Relaxed structures: Pd2Au2AgCu2

Films of Pd2Au2AgCu2 with (001) faces were cut to different thicknesses. Each has the bulk's composition, and bare surfaces. Indices refer to the conventional cell of the ordered crystal (C2/m). The in-plane lattice was held at the bulk's, and all atoms relaxed.

Pd2Au2AgCu2 (C2/m), relaxed in BEEF-vdW (VASP):
{"group": "C2/m", "cell": {"a": 9.064, "b": 4.083, "c": 6.082, "beta": 95.34}, "sites": [["Ag", "2a", 0, 0, 0], ["Au", "4i", 0.0856, 0.5, 0.7039], ["Cu", "4i", 0.1372, 0, 0.4299], ["Pd", "4i", 0.2081, 0.5, 0.1602]]}

Pd2Au2AgCu2 (C2/m), relaxed in r2SCAN+SOC (our DFT code):
{"group": "C2/m", "cell": {"a": 8.849, "b": 3.996, "c": 5.957, "beta": 95.39}, "sites": [["Ag", "2a", 0, 0, 0], ["Au", "4i", 0.086, 0.5, 0.7029], ["Cu", "4i", 0.1364, 0, 0.4299], ["Pd", "4i", 0.2077, 0.5, 0.1602]]}

The (001) surface of Pd2Au2AgCu2 (C2/m), 5.9 Å film, relaxed in r2SCAN (our DFT code):
7
Lattice="3.9927 0 0 -1.9963 4.4332 0 0 0 18.0679" pbc="T T F"
Cu 0 1.542 6.687
Au 0 4.166 7.17
Pd 1.996 2.402 8.059
Ag 0 0.581 9.034
Pd 0 3.194 10.009
Au 1.996 1.429 10.898
Cu 1.996 4.054 11.381

The (001) surface of Pd2Au2AgCu2 (C2/m), 5.9 Å film, relaxed in PBEsol (our DFT code):
7
Lattice="3.9592 0 0 -1.9796 4.3908 0 0 0 18.0679" pbc="T T F"
Cu 0 1.523 6.695
Au 0 4.127 7.198
Pd 1.98 2.38 8.079
Ag 0 0.576 9.034
Pd 0 3.162 9.989
Au 1.98 1.416 10.869
Cu 1.98 4.019 11.373

The (001) surface of Pd2Au2AgCu2 (C2/m), 5.9 Å film, relaxed in BEEF-vdW (VASP):
7
Lattice="4.0833 0 0 -2.0417 4.5307 0 0 0 18.0679" pbc="T T F"
Cu 0 1.579 6.614
Au 0 4.245 7.127
Pd 2.042 2.441 8.059
Ag 0 0.594 9.034
Pd 0 3.278 10.009
Au 2.042 1.474 10.941
Cu 2.042 4.14 11.454

The (001) surface of Pd2Au2AgCu2 (C2/m), 5.9 Å film, relaxed in r2SCAN+SOC (our DFT code):
7
Lattice="3.9916 0 0 -1.9958 4.4251 0 0 0 18.0679" pbc="T T F"
Cu 0 1.527 6.683
Au 0 4.155 7.181
Pd 1.996 2.396 8.053
Ag 0 0.58 9.034
Pd 0 3.189 10.015
Au 1.996 1.431 10.887
Cu 1.996 4.058 11.385

The (001) surface of Pd2Au2AgCu2 (C2/m), 11.8 Å film, relaxed in r2SCAN (our DFT code):
14
Lattice="3.9927 0 0 -1.9963 4.4332 0 0 0 23.9696" pbc="T T F"
Cu 0 1.517 6.668
Au 0 4.155 7.13
Pd 1.996 2.382 8.032
Ag 0 0.558 9.032
Pd 0 3.255 9.959
Au 1.996 1.509 10.766
Cu 1.996 4.04 11.584
Cu 0 2.137 12.386
Au 1.996 0.235 13.203
Pd 1.996 2.922 14.01
Ag 0 1.186 14.937
Pd 0 3.796 15.937
Au 1.996 2.023 16.839
Cu 0 0.227 17.301

The (001) surface of Pd2Au2AgCu2 (C2/m), 11.8 Å film, relaxed in PBEsol (our DFT code):
14
Lattice="3.9592 0 0 -1.9796 4.3908 0 0 0 23.9696" pbc="T T F"
Cu 0 1.487 6.7
Au 0 4.102 7.187
Pd 1.98 2.349 8.073
Ag 0 0.544 9.054
Pd 0 3.21 9.963
Au 1.98 1.479 10.771
Cu 1.98 3.997 11.584
Cu 0 2.121 12.385
Au 1.98 0.248 13.198
Pd 1.98 2.908 14.007
Ag 0 1.183 14.916
Pd 0 3.769 15.897
Au 1.98 2.016 16.783
Cu 0 0.24 17.27

The (001) surface of Pd2Au2AgCu2 (C2/m), 11.8 Å film, relaxed in BEEF-vdW (VASP):
14
Lattice="4.0833 0 0 -2.0417 4.5307 0 0 0 23.9696" pbc="T T F"
Cu 0 1.57 6.529
Au 0 4.249 7.029
Pd 2.042 2.435 7.967
Ag 0 0.58 8.967
Pd 0 3.331 9.917
Au 2.042 1.544 10.741
Cu 2.042 4.129 11.571
Cu 0 2.184 12.398
Au 2.042 0.239 13.229
Pd 2.042 2.982 14.053
Ag 0 1.203 15.003
Pd 0 3.878 16.003
Au 2.042 2.064 16.94
Cu 0 0.213 17.441

The (001) surface of Pd2Au2AgCu2 (C2/m), 11.8 Å film, relaxed in r2SCAN+SOC (our DFT code):
14
Lattice="3.9916 0 0 -1.9958 4.4251 0 0 0 23.9696" pbc="T T F"
Cu 0 1.503 6.67
Au 0 4.142 7.147
Pd 1.996 2.375 8.034
Ag 0 0.557 9.038
Pd 0 3.247 9.961
Au 1.996 1.504 10.77
Cu 1.996 4.034 11.585
Cu 0 2.132 12.385
Au 1.996 0.236 13.2
Pd 1.996 2.919 14.009
Ag 0 1.184 14.932
Pd 0 3.791 15.936
Au 1.996 2.024 16.822
Cu 0 0.238 17.299

The (001) surface of Pd2Au2AgCu2 (C2/m), 17.7 Å film, relaxed in r2SCAN (our DFT code):
21
Lattice="3.9927 0 0 -1.9963 4.4332 0 0 0 29.8713" pbc="T T F"
Cu 0 1.533 6.644
Au 0 4.171 7.107
Pd 1.996 2.395 8.012
Ag 0 0.571 9.006
Pd 0 3.266 9.935
Au 1.996 1.518 10.745
Cu 1.996 4.049 11.548
Cu 0 2.13 12.365
Au 1.996 0.232 13.171
Pd 1.996 2.914 13.979
Ag 0 1.163 14.936
Pd 0 3.845 15.892
Au 1.996 2.093 16.7
Cu 0 0.195 17.506
Cu 0 2.709 18.323
Au 1.996 0.807 19.127
Pd 1.996 3.492 19.937
Ag 0 1.754 20.866
Pd 0 4.363 21.859
Au 1.996 2.588 22.764
Cu 0 0.792 23.227

The (001) surface of Pd2Au2AgCu2 (C2/m), 17.7 Å film, relaxed in PBEsol (our DFT code):
21
Lattice="3.9592 0 0 -1.9796 4.3908 0 0 0 29.8713" pbc="T T F"
Cu 0 1.488 6.695
Au 0 4.104 7.184
Pd 1.98 2.349 8.071
Ag 0 0.543 9.048
Pd 0 3.207 9.961
Au 1.98 1.475 10.769
Cu 1.98 3.992 11.571
Cu 0 2.103 12.387
Au 1.98 0.235 13.189
Pd 1.98 2.889 13.996
Ag 0 1.152 14.936
Pd 0 3.805 15.875
Au 1.98 2.068 16.682
Cu 0 0.2 17.485
Cu 0 2.702 18.3
Au 1.98 0.828 19.102
Pd 1.98 3.487 19.91
Ag 0 1.76 20.823
Pd 0 4.345 21.8
Au 1.98 2.59 22.687
Cu 0 0.815 23.176

The (001) surface of Pd2Au2AgCu2 (C2/m), 17.7 Å film, relaxed in BEEF-vdW (VASP):
21
Lattice="4.0833 0 0 -2.0417 4.5307 0 0 0 29.8713" pbc="T T F"
Cu 0 1.604 6.458
Au 0 4.287 6.958
Pd 2.042 2.47 7.898
Ag 0 0.613 8.892
Pd 0 3.362 9.842
Au 2.042 1.573 10.669
Cu 2.042 4.158 11.483
Cu 0 2.191 12.321
Au 2.042 0.247 13.143
Pd 2.042 2.984 13.962
Ag 0 1.188 14.936
Pd 0 3.923 15.909
Au 2.042 2.13 16.728
Cu 0 0.185 17.55
Cu 0 2.75 18.388
Au 2.042 0.804 19.203
Pd 2.042 3.545 20.029
Ag 0 1.763 20.979
Pd 0 4.437 21.973
Au 2.042 2.621 22.913
Cu 0 0.773 23.413

The (001) surface of Pd2Au2AgCu2 (C2/m), 17.7 Å film, relaxed in r2SCAN+SOC (our DFT code):
21
Lattice="3.9916 0 0 -1.9958 4.4251 0 0 0 29.8713" pbc="T T F"
Cu 0 1.515 6.649
Au 0 4.154 7.128
Pd 1.996 2.386 8.017
Ag 0 0.567 9.015
Pd 0 3.256 9.941
Au 1.996 1.512 10.752
Cu 1.996 4.041 11.554
Cu 0 2.123 12.369
Au 1.996 0.233 13.171
Pd 1.996 2.909 13.983
Ag 0 1.161 14.936
Pd 0 3.838 15.888
Au 1.996 2.088 16.7
Cu 0 0.198 17.502
Cu 0 2.705 18.317
Au 1.996 0.809 19.12
Pd 1.996 3.49 19.93
Ag 0 1.754 20.856
Pd 0 4.361 21.855
Au 1.996 2.592 22.743
Cu 0 0.806 23.222
